Relaxed structures: Na2YBiO4

Hydrostatic pressure was applied to Na2YBiO4. The atoms and the lattice relaxed at each pressure.

Na2YBiO4 (P2/m), relaxed in rev-vdW-DF2 (VASP):
{"group": "P2/m", "cell": {"a": 5.916, "b": 3.455, "c": 6.023, "beta": 109.7}, "sites": [["Bi", "1g", 0.5, 0, 0.5], ["Na", "1a", 0, 0, 0], ["Na", "1f", 0, 0.5, 0.5], ["O", "2m", 0.2831, 0, 0.7729], ["O", "2n", 0.2723, 0.5, 0.2426], ["Y", "1e", 0.5, 0.5, 0]]}

Na2YBiO4 (P2/m), relaxed in r2SCAN+D3(BJ)-ATM (our DFT code):
{"group": "P2/m", "cell": {"a": 5.858, "b": 3.44, "c": 5.999, "beta": 109.81}, "sites": [["Bi", "1g", 0.5, 0, 0.5], ["Na", "1a", 0, 0, 0], ["Na", "1f", 0, 0.5, 0.5], ["O", "2m", 0.2821, 0, 0.7714], ["O", "2n", 0.2721, 0.5, 0.2436], ["Y", "1e", 0.5, 0.5, 0]]}

Na2YBiO4 (P2/m), relaxed in HSE06 (our DFT code):
{"group": "P2/m", "cell": {"a": 5.923, "b": 3.445, "c": 6.007, "beta": 109.65}, "sites": [["Bi", "1g", 0.5, 0, 0.5], ["Na", "1a", 0, 0, 0], ["Na", "1f", 0, 0.5, 0.5], ["O", "2m", 0.2864, 0, 0.772], ["O", "2n", 0.2771, 0.5, 0.2459], ["Y", "1e", 0.5, 0.5, 0]]}

Na2YBiO4 (P2/m), relaxed in HSE12 (our DFT code):
{"group": "P2/m", "cell": {"a": 5.907, "b": 3.441, "c": 5.999, "beta": 109.68}, "sites": [["Bi", "1g", 0.5, 0, 0.5], ["Na", "1a", 0, 0, 0], ["Na", "1f", 0, 0.5, 0.5], ["O", "2m", 0.2864, 0, 0.7717], ["O", "2n", 0.2775, 0.5, 0.2463], ["Y", "1e", 0.5, 0.5, 0]]}

Na2YBiO4 (P2/m), relaxed in LDA (CP2K):
{"group": "P2/m", "cell": {"a": 5.797, "b": 3.406, "c": 5.947, "beta": 109.86}, "sites": [["Bi", "1g", 0.5, 0, 0.5], ["Na", "1a", 0, 0, 0], ["Na", "1f", 0, 0.5, 0.5], ["O", "2m", 0.2825, 0, 0.7742], ["O", "2n", 0.2705, 0.5, 0.2397], ["Y", "1e", 0.5, 0.5, 0]]}

Na2YBiO4 (P2/m), at 2.5 GPa, relaxed in r2SCAN (our DFT code):
{"group": "P2/m", "cell": {"a": 5.804, "b": 3.427, "c": 5.976, "beta": 109.91}, "sites": [["Bi", "1g", 0.5, 0, 0.5], ["Na", "1a", 0, 0, 0], ["Na", "1f", 0, 0.5, 0.5], ["O", "2m", 0.2799, 0, 0.7707], ["O", "2n", 0.2698, 0.5, 0.2429], ["Y", "1e", 0.5, 0.5, 0]]}

Na2YBiO4 (P2/m), at 2.5 GPa, relaxed in PBEsol (our DFT code):
{"group": "P2/m", "cell": {"a": 5.813, "b": 3.411, "c": 5.953, "beta": 109.78}, "sites": [["Bi", "1g", 0.5, 0, 0.5], ["Na", "1a", 0, 0, 0], ["Na", "1f", 0, 0.5, 0.5], ["O", "2m", 0.2814, 0, 0.7719], ["O", "2n", 0.2703, 0.5, 0.2423], ["Y", "1e", 0.5, 0.5, 0]]}

Na2YBiO4 (P2/m), at 2.5 GPa, relaxed in rev-vdW-DF2 (VASP):
{"group": "P2/m", "cell": {"a": 5.823, "b": 3.431, "c": 5.983, "beta": 109.87}, "sites": [["Bi", "1g", 0.5, 0, 0.5], ["Na", "1a", 0, 0, 0], ["Na", "1f", 0, 0.5, 0.5], ["O", "2m", 0.2794, 0, 0.7717], ["O", "2n", 0.2686, 0.5, 0.2415], ["Y", "1e", 0.5, 0.5, 0]]}

Na2YBiO4 (P2/m), at 2.5 GPa, relaxed in r2SCAN+D3(BJ)-ATM (our DFT code):
{"group": "P2/m", "cell": {"a": 5.77, "b": 3.418, "c": 5.962, "beta": 109.98}, "sites": [["Bi", "1g", 0.5, 0, 0.5], ["Na", "1a", 0, 0, 0], ["Na", "1f", 0, 0.5, 0.5], ["O", "2m", 0.2786, 0, 0.7703], ["O", "2n", 0.2685, 0.5, 0.2425], ["Y", "1e", 0.5, 0.5, 0]]}

Na2YBiO4 (P2/m), at 2.5 GPa, relaxed in OFR2 (VASP):
{"group": "P2/m", "cell": {"a": 5.78, "b": 3.409, "c": 5.948, "beta": 109.85}, "sites": [["Bi", "1g", 0.5, 0, 0.5], ["Na", "1a", 0, 0, 0], ["Na", "1f", 0, 0.5, 0.5], ["O", "2m", 0.279, 0, 0.7714], ["O", "2n", 0.268, 0.5, 0.2416], ["Y", "1e", 0.5, 0.5, 0]]}

Na2YBiO4 (P2/m), at 2.5 GPa, relaxed in HSE06 (our DFT code):
{"group": "P2/m", "cell": {"a": 5.83, "b": 3.423, "c": 5.968, "beta": 109.8}, "sites": [["Bi", "1g", 0.5, 0, 0.5], ["Na", "1a", 0, 0, 0], ["Na", "1f", 0, 0.5, 0.5], ["O", "2m", 0.2828, 0, 0.7709], ["O", "2n", 0.2734, 0.5, 0.2447], ["Y", "1e", 0.5, 0.5, 0]]}

Na2YBiO4 (P2/m), at 2.5 GPa, relaxed in HSE12 (our DFT code):
{"group": "P2/m", "cell": {"a": 5.816, "b": 3.419, "c": 5.961, "beta": 109.84}, "sites": [["Bi", "1g", 0.5, 0, 0.5], ["Na", "1a", 0, 0, 0], ["Na", "1f", 0, 0.5, 0.5], ["O", "2m", 0.2829, 0, 0.7707], ["O", "2n", 0.2738, 0.5, 0.2451], ["Y", "1e", 0.5, 0.5, 0]]}

Na2YBiO4 (P2/m), at 2.5 GPa, relaxed in LDA (CP2K):
{"group": "P2/m", "cell": {"a": 5.703, "b": 3.384, "c": 5.91, "beta": 110.04}, "sites": [["Bi", "1g", 0.5, 0, 0.5], ["Na", "1a", 0, 0, 0], ["Na", "1f", 0, 0.5, 0.5], ["O", "2m", 0.2787, 0, 0.773], ["O", "2n", 0.2667, 0.5, 0.2386], ["Y", "1e", 0.5, 0.5, 0]]}

Na2YBiO4 (P2/m), at 5 GPa, relaxed in r2SCAN (our DFT code):
{"group": "P2/m", "cell": {"a": 5.723, "b": 3.407, "c": 5.943, "beta": 110.06}, "sites": [["Bi", "1g", 0.5, 0, 0.5], ["Na", "1a", 0, 0, 0], ["Na", "1f", 0, 0.5, 0.5], ["O", "2m", 0.2767, 0, 0.7697], ["O", "2n", 0.2666, 0.5, 0.2419], ["Y", "1e", 0.5, 0.5, 0]]}

Na2YBiO4 (P2/m), at 5 GPa, relaxed in PBEsol (our DFT code):
{"group": "P2/m", "cell": {"a": 5.73, "b": 3.391, "c": 5.919, "beta": 109.93}, "sites": [["Bi", "1g", 0.5, 0, 0.5], ["Na", "1a", 0, 0, 0], ["Na", "1f", 0, 0.5, 0.5], ["O", "2m", 0.2781, 0, 0.7708], ["O", "2n", 0.2669, 0.5, 0.2413], ["Y", "1e", 0.5, 0.5, 0]]}

Na2YBiO4 (P2/m), at 5 GPa, relaxed in rev-vdW-DF2 (VASP):
{"group": "P2/m", "cell": {"a": 5.739, "b": 3.41, "c": 5.948, "beta": 110.02}, "sites": [["Bi", "1g", 0.5, 0, 0.5], ["Na", "1a", 0, 0, 0], ["Na", "1f", 0, 0.5, 0.5], ["O", "2m", 0.2762, 0, 0.7706], ["O", "2n", 0.2652, 0.5, 0.2405], ["Y", "1e", 0.5, 0.5, 0]]}

Na2YBiO4 (P2/m), at 5 GPa, relaxed in r2SCAN+D3(BJ)-ATM (our DFT code):
{"group": "P2/m", "cell": {"a": 5.691, "b": 3.399, "c": 5.931, "beta": 110.13}, "sites": [["Bi", "1g", 0.5, 0, 0.5], ["Na", "1a", 0, 0, 0], ["Na", "1f", 0, 0.5, 0.5], ["O", "2m", 0.2755, 0, 0.7693], ["O", "2n", 0.2654, 0.5, 0.2415], ["Y", "1e", 0.5, 0.5, 0]]}

Na2YBiO4 (P2/m), at 5 GPa, relaxed in OFR2 (VASP):
{"group": "P2/m", "cell": {"a": 5.698, "b": 3.39, "c": 5.914, "beta": 110.03}, "sites": [["Bi", "1g", 0.5, 0, 0.5], ["Na", "1a", 0, 0, 0], ["Na", "1f", 0, 0.5, 0.5], ["O", "2m", 0.2757, 0, 0.7703], ["O", "2n", 0.2647, 0.5, 0.2406], ["Y", "1e", 0.5, 0.5, 0]]}

Na2YBiO4 (P2/m), at 5 GPa, relaxed in HSE06 (our DFT code):
{"group": "P2/m", "cell": {"a": 5.748, "b": 3.403, "c": 5.935, "beta": 109.95}, "sites": [["Bi", "1g", 0.5, 0, 0.5], ["Na", "1a", 0, 0, 0], ["Na", "1f", 0, 0.5, 0.5], ["O", "2m", 0.2797, 0, 0.77], ["O", "2n", 0.2702, 0.5, 0.2437], ["Y", "1e", 0.5, 0.5, 0]]}

Na2YBiO4 (P2/m), at 5 GPa, relaxed in HSE12 (our DFT code):
{"group": "P2/m", "cell": {"a": 5.734, "b": 3.399, "c": 5.929, "beta": 109.99}, "sites": [["Bi", "1g", 0.5, 0, 0.5], ["Na", "1a", 0, 0, 0], ["Na", "1f", 0, 0.5, 0.5], ["O", "2m", 0.2798, 0, 0.7697], ["O", "2n", 0.2706, 0.5, 0.2441], ["Y", "1e", 0.5, 0.5, 0]]}

Na2YBiO4 (P2/m), at 5 GPa, relaxed in LDA (CP2K):
{"group": "P2/m", "cell": {"a": 5.62, "b": 3.365, "c": 5.88, "beta": 110.22}, "sites": [["Bi", "1g", 0.5, 0, 0.5], ["Na", "1a", 0, 0, 0], ["Na", "1f", 0, 0.5, 0.5], ["O", "2m", 0.2753, 0, 0.7718], ["O", "2n", 0.2632, 0.5, 0.2376], ["Y", "1e", 0.5, 0.5, 0]]}

Na2YBiO4 (P2/m), at 7.5 GPa, relaxed in r2SCAN (our DFT code):
{"group": "P2/m", "cell": {"a": 5.65, "b": 3.39, "c": 5.915, "beta": 110.21}, "sites": [["Bi", "1g", 0.5, 0, 0.5], ["Na", "1a", 0, 0, 0], ["Na", "1f", 0, 0.5, 0.5], ["O", "2m", 0.2739, 0, 0.7688], ["O", "2n", 0.2637, 0.5, 0.2411], ["Y", "1e", 0.5, 0.5, 0]]}

Na2YBiO4 (P2/m), at 7.5 GPa, relaxed in PBEsol (our DFT code):
{"group": "P2/m", "cell": {"a": 5.656, "b": 3.373, "c": 5.89, "beta": 110.07}, "sites": [["Bi", "1g", 0.5, 0, 0.5], ["Na", "1a", 0, 0, 0], ["Na", "1f", 0, 0.5, 0.5], ["O", "2m", 0.2752, 0, 0.7699], ["O", "2n", 0.264, 0.5, 0.2403], ["Y", "1e", 0.5, 0.5, 0]]}

Na2YBiO4 (P2/m), at 7.5 GPa, relaxed in rev-vdW-DF2 (VASP):
{"group": "P2/m", "cell": {"a": 5.665, "b": 3.392, "c": 5.918, "beta": 110.17}, "sites": [["Bi", "1g", 0.5, 0, 0.5], ["Na", "1a", 0, 0, 0], ["Na", "1f", 0, 0.5, 0.5], ["O", "2m", 0.2733, 0, 0.7696], ["O", "2n", 0.2623, 0.5, 0.2396], ["Y", "1e", 0.5, 0.5, 0]]}

Na2YBiO4 (P2/m), at 7.5 GPa, relaxed in r2SCAN+D3(BJ)-ATM (our DFT code):
{"group": "P2/m", "cell": {"a": 5.62, "b": 3.383, "c": 5.903, "beta": 110.27}, "sites": [["Bi", "1g", 0.5, 0, 0.5], ["Na", "1a", 0, 0, 0], ["Na", "1f", 0, 0.5, 0.5], ["O", "2m", 0.2728, 0, 0.7684], ["O", "2n", 0.2626, 0.5, 0.2407], ["Y", "1e", 0.5, 0.5, 0]]}

Na2YBiO4 (P2/m), at 7.5 GPa, relaxed in OFR2 (VASP):
{"group": "P2/m", "cell": {"a": 5.628, "b": 3.373, "c": 5.886, "beta": 110.17}, "sites": [["Bi", "1g", 0.5, 0, 0.5], ["Na", "1a", 0, 0, 0], ["Na", "1f", 0, 0.5, 0.5], ["O", "2m", 0.273, 0, 0.7694], ["O", "2n", 0.2619, 0.5, 0.2398], ["Y", "1e", 0.5, 0.5, 0]]}

Na2YBiO4 (P2/m), at 7.5 GPa, relaxed in HSE06 (our DFT code):
{"group": "P2/m", "cell": {"a": 5.675, "b": 3.385, "c": 5.906, "beta": 110.1}, "sites": [["Bi", "1g", 0.5, 0, 0.5], ["Na", "1a", 0, 0, 0], ["Na", "1f", 0, 0.5, 0.5], ["O", "2m", 0.2768, 0, 0.7691], ["O", "2n", 0.2673, 0.5, 0.2428], ["Y", "1e", 0.5, 0.5, 0]]}

Na2YBiO4 (P2/m), at 7.5 GPa, relaxed in HSE12 (our DFT code):
{"group": "P2/m", "cell": {"a": 5.661, "b": 3.382, "c": 5.901, "beta": 110.14}, "sites": [["Bi", "1g", 0.5, 0, 0.5], ["Na", "1a", 0, 0, 0], ["Na", "1f", 0, 0.5, 0.5], ["O", "2m", 0.277, 0, 0.7689], ["O", "2n", 0.2678, 0.5, 0.2431], ["Y", "1e", 0.5, 0.5, 0]]}

Na2YBiO4 (P2/m), at 7.5 GPa, relaxed in LDA (CP2K):
{"group": "P2/m", "cell": {"a": 5.544, "b": 3.349, "c": 5.853, "beta": 110.37}, "sites": [["Bi", "1g", 0.5, 0, 0.5], ["Na", "1a", 0, 0, 0], ["Na", "1f", 0, 0.5, 0.5], ["O", "2m", 0.2724, 0, 0.7708], ["O", "2n", 0.2601, 0.5, 0.2368], ["Y", "1e", 0.5, 0.5, 0]]}
